Relaxed structures: SrRu2O6

Biaxial strain was applied to SrRu2O6 in the (0001) plane. Positive strain is tensile. The atoms and the rest of the lattice relaxed, so that the only stress is the imposed one.

SrRu2O6 (P-31m), relaxed in LDA (our DFT code):
{"group": "P-31m", "cell": {"a": 5.211, "c": 4.947}, "sites": [["O", "6k", 0, 0.384, 0.2957], ["Ru", "2d", "1/3", "2/3", 0.5], ["Sr", "1a", 0, 0, 0]]}

SrRu2O6 (P-31m), -1.5% biaxial strain in the (0001) plane, relaxed in r2SCAN (our DFT code):
{"group": "P-31m", "cell": {"a": 5.179, "c": 5.225}, "sites": [["O", "6k", 0, 0.3806, 0.3014], ["Ru", "2d", "1/3", "2/3", 0.5], ["Sr", "1a", 0, 0, 0]]}

SrRu2O6 (P-31m), -1.5% biaxial strain in the (0001) plane, relaxed in PBEsol (VASP):
{"group": "P-31m", "cell": {"a": 5.168, "c": 5.201}, "sites": [["O", "6k", 0, 0.3798, 0.3006], ["Ru", "2d", "1/3", "2/3", 0.5], ["Sr", "1a", 0, 0, 0]]}

SrRu2O6 (P-31m), -1.5% biaxial strain in the (0001) plane, relaxed in LDA (our DFT code):
{"group": "P-31m", "cell": {"a": 5.133, "c": 5.073}, "sites": [["O", "6k", 0, 0.3802, 0.2978], ["Ru", "2d", "1/3", "2/3", 0.5], ["Sr", "1a", 0, 0, 0]]}

SrRu2O6 (P-31m), -1.5% biaxial strain in the (0001) plane, relaxed in HSE06 (VASP):
{"group": "P-31m", "cell": {"a": 5.151, "c": 5.271}, "sites": [["O", "6k", 0, 0.3809, 0.3048], ["Ru", "2d", "1/3", "2/3", 0.5], ["Sr", "1a", 0, 0, 0]]}

SrRu2O6 (P-31m), -3% biaxial strain in the (0001) plane, relaxed in r2SCAN (our DFT code):
{"group": "P-31m", "cell": {"a": 5.1, "c": 5.344}, "sites": [["O", "6k", 0, 0.377, 0.3025], ["Ru", "2d", "1/3", "2/3", 0.5], ["Sr", "1a", 0, 0, 0]]}

SrRu2O6 (P-31m), -3% biaxial strain in the (0001) plane, relaxed in PBEsol (VASP):
{"group": "P-31m", "cell": {"a": 5.09, "c": 5.319}, "sites": [["O", "6k", 0, 0.3764, 0.3015], ["Ru", "2d", "1/3", "2/3", 0.5], ["Sr", "1a", 0, 0, 0]]}

SrRu2O6 (P-31m), -3% biaxial strain in the (0001) plane, relaxed in LDA (our DFT code):
{"group": "P-31m", "cell": {"a": 5.055, "c": 5.2}, "sites": [["O", "6k", 0, 0.3765, 0.2992], ["Ru", "2d", "1/3", "2/3", 0.5], ["Sr", "1a", 0, 0, 0]]}

SrRu2O6 (P-31m), -3% biaxial strain in the (0001) plane, relaxed in HSE06 (VASP):
{"group": "P-31m", "cell": {"a": 5.072, "c": 5.379}, "sites": [["O", "6k", 0, 0.3776, 0.3053], ["Ru", "2d", "1/3", "2/3", 0.5], ["Sr", "1a", 0, 0, 0]]}

SrRu2O6 (P-31m), -4.5% biaxial strain in the (0001) plane, relaxed in r2SCAN (our DFT code):
{"group": "P-31m", "cell": {"a": 5.021, "c": 5.465}, "sites": [["O", "6k", 0, 0.3731, 0.3034], ["Ru", "2d", "1/3", "2/3", 0.5], ["Sr", "1a", 0, 0, 0]]}

SrRu2O6 (P-31m), -4.5% biaxial strain in the (0001) plane, relaxed in PBEsol (VASP):
{"group": "P-31m", "cell": {"a": 5.011, "c": 5.445}, "sites": [["O", "6k", 0, 0.3723, 0.3024], ["Ru", "2d", "1/3", "2/3", 0.5], ["Sr", "1a", 0, 0, 0]]}

SrRu2O6 (P-31m), -4.5% biaxial strain in the (0001) plane, relaxed in LDA (our DFT code):
{"group": "P-31m", "cell": {"a": 4.977, "c": 5.333}, "sites": [["O", "6k", 0, 0.3723, 0.3003], ["Ru", "2d", "1/3", "2/3", 0.5], ["Sr", "1a", 0, 0, 0]]}

SrRu2O6 (P-31m), -4.5% biaxial strain in the (0001) plane, relaxed in HSE06 (VASP):
{"group": "P-31m", "cell": {"a": 4.994, "c": 5.492}, "sites": [["O", "6k", 0, 0.3737, 0.306], ["Ru", "2d", "1/3", "2/3", 0.5], ["Sr", "1a", 0, 0, 0]]}

SrRu2O6 (P-31m), -4.5% biaxial strain in the (0001) plane, other dimensions held, relaxed in r2SCAN (our DFT code):
{"group": "P-31m", "cell": {"a": 5.021, "c": 5.107}, "sites": [["O", "6k", 0, 0.3778, 0.2919], ["Ru", "2d", "1/3", "2/3", 0.5], ["Sr", "1a", 0, 0, 0]]}

SrRu2O6 (P-31m), -4.5% biaxial strain in the (0001) plane, other dimensions held, relaxed in PBEsol (VASP):
{"group": "P-31m", "cell": {"a": 5.011, "c": 5.082}, "sites": [["O", "6k", 0, 0.3771, 0.2907], ["Ru", "2d", "1/3", "2/3", 0.5], ["Sr", "1a", 0, 0, 0]]}

SrRu2O6 (P-31m), -4.5% biaxial strain in the (0001) plane, other dimensions held, relaxed in LDA (our DFT code):
{"group": "P-31m", "cell": {"a": 4.977, "c": 4.947}, "sites": [["O", "6k", 0, 0.3787, 0.2866], ["Ru", "2d", "1/3", "2/3", 0.5], ["Sr", "1a", 0, 0, 0]]}

SrRu2O6 (P-31m), -4.5% biaxial strain in the (0001) plane, other dimensions held, relaxed in HSE06 (VASP):
{"group": "P-31m", "cell": {"a": 4.994, "c": 5.166}, "sites": [["O", "6k", 0, 0.3765, 0.2963], ["Ru", "2d", "1/3", "2/3", 0.5], ["Sr", "1a", 0, 0, 0]]}
